Crystal record: ZnGeHf2P4 (I-4)

This crystal was modelled from MgGeSi2N4 (I-4; itself made from MgSiN2 by substitution) by replacing N by P, then replacing Mg by Zn, then replacing Si by Hf.

Structure relaxed by PBE in the program GPAW. Relaxed separately: the machine-learned potential PET-MAD-S 1.6.

Computing times, on virtual CPUs of a shared server
Method | k-points | One run
PBE (GPAW) | 9×9×9 | 3.2 min on 8 CPUs
PET-MAD-S 1.6 | n/a | under 1 s on 1 CPU
One run is the wall time to compute the 8-atom cell from scratch, at fixed geometry with those k-points, plus any analysis of its bands, orbitals and charges, which differs between methods.

The density of states is a broadened average over interpolated bands, and can be 20% or more from the value at the Fermi level itself. The formation energy's elemental references include orthorhombic P.

data_ZnGeHf2P4
_symmetry_space_group_name_H-M 'I-4'
_symmetry_Int_Tables_number 82
_cell_length_a 5.778
_cell_length_b 5.778
_cell_length_c 11.341
_cell_angle_alpha 90
_cell_angle_beta 90
_cell_angle_gamma 90
loop_
_atom_site_label
_atom_site_fract_x
_atom_site_fract_y
_atom_site_fract_z
P1 0.2521 0.2604 0.376
Zn1 0 0 0
Hf1 0.5 0 0.25
Hf2 0 0 0.5
Ge1 0 0.5 0.25

Property | Method and value
Formation energy (eV/atom) | PBE gives −0.330, PET-MAD-S 1.6 gives −0.392
Volume per atom (Å³) | PBE gives 23.66, PET-MAD-S 1.6 gives 22.84
Bulk modulus (GPa) | PET-MAD-S 1.6 gives 64
Density of states at E_F (states/eV per atom) | PBE gives 0.35

It has no band gap in PBE.

At 0 K, PET-MAD-S 1.6 finds no imaginary vibration in a supercell of 64 atoms.